ZrPd2Au (I4/mmm)

The starting structure is a calculated one from the Alexandria database (agm005597068).

We optimised the atoms and lattice with plane-wave r2SCAN in our DFT code, keeping the symmetry. We then ran the hybrid HSE06 (our DFT code) on the result. For comparison we relaxed it with PBEsol (our DFT code) and the machine-learned potential PET-MAD-S 1.6.

Computing times, on virtual CPUs of a shared AMD EPYC server
Method | k-points | One run
r2SCAN (our DFT code) | 13×13×13 | 61 s on 1 CPU
r2SCAN (VASP) | 13×13×13 | not given
PBEsol (our DFT code) | 13×13×13 | 45 s on 1 CPU
r2SCAN-L (VASP) | 13×13×13 | not given
SCAN+rVV10 (VASP) | 13×13×13 | not given
r2SCAN+SOC (our DFT code) | 13×13×13 | 86 s on 2 CPUs
HSE06 (our DFT code) | 12×12×12 | 2.2 min on 12 CPUs
PET-MAD-S 1.6 | n/a | under 1 s on 1 CPU
PBEsol+DMFT (w2dynamics) | 10×10×10 | not given
One run is the wall time to compute the 4-atom cell from scratch, at fixed geometry with those k-points, plus any analysis of its bands, orbitals and charges, which differs between methods. DMFT's k-points and times are for primitive cells, which can have fewer atoms, and one run covers its bands and all the iterations of its loop.

The Fermi velocity is from interpolated bands, which at times puts it 10 to 20% too low. HSE06 tends to make a metal's bands too wide and its moments too large, so a GGA is often nearer to measurement. The density of states is a broadened average over interpolated bands, and can be 20% or more from the value at the Fermi level itself.

The crystal is tetragonal (I4/mmm). Its primitive cell in fractional coordinates:
a, b, c = 4.967, 4.967, 4.967 Å; α, β, γ = 131.73°, 131.73°, 70.66°
Zr 0 0 0
Pd 0.75 0.25 0.5
Pd 0.25 0.75 0.5
Au 0.5 0.5 0

At 0 K, PBEsol finds no imaginary vibration at the zone centre.

Property | Method and value
Formation energy (eV/atom) | r2SCAN gives −0.762, PBEsol gives −0.763, PET-MAD-S 1.6 gives −0.732
Volume per atom (Å³) | r2SCAN gives 16.71, PBEsol gives 16.32, PET-MAD-S 1.6 gives 16.83
Bulk modulus (GPa) | PBEsol gives 189, PET-MAD-S 1.6 gives 140
Density of states at E_F (states/eV per atom) | r2SCAN gives 0.32, HSE06 gives 0.28, PBEsol gives 0.33
Shear modulus (GPa) | PBEsol gives 77, PET-MAD-S 1.6 gives 52
Debye temperature from elasticity (K) | PBEsol gives 322, PET-MAD-S 1.6 gives 268
Highest phonon at Γ (cm⁻¹) | PBEsol gives 182, PET-MAD-S 1.6 gives 171
Mean Fermi velocity (10⁵ m/s) | r2SCAN gives 6.0, HSE06 gives 6.9, PBEsol gives 5.9

It has no band gap in r2SCAN. It has none in HSE06 either. The force field EAM disagrees on the shear modulus, giving 24 GPa. Dynamical mean-field theory (PBEsol+DMFT in w2dynamics; U = 5.1 eV and J = 0.7 eV on Pd d) describes the paramagnet at 600 K. Such results depend on U and J. The paramagnet is a Fermi liquid. It has a mass enhancement of 1.0 and no large unscreened d moment.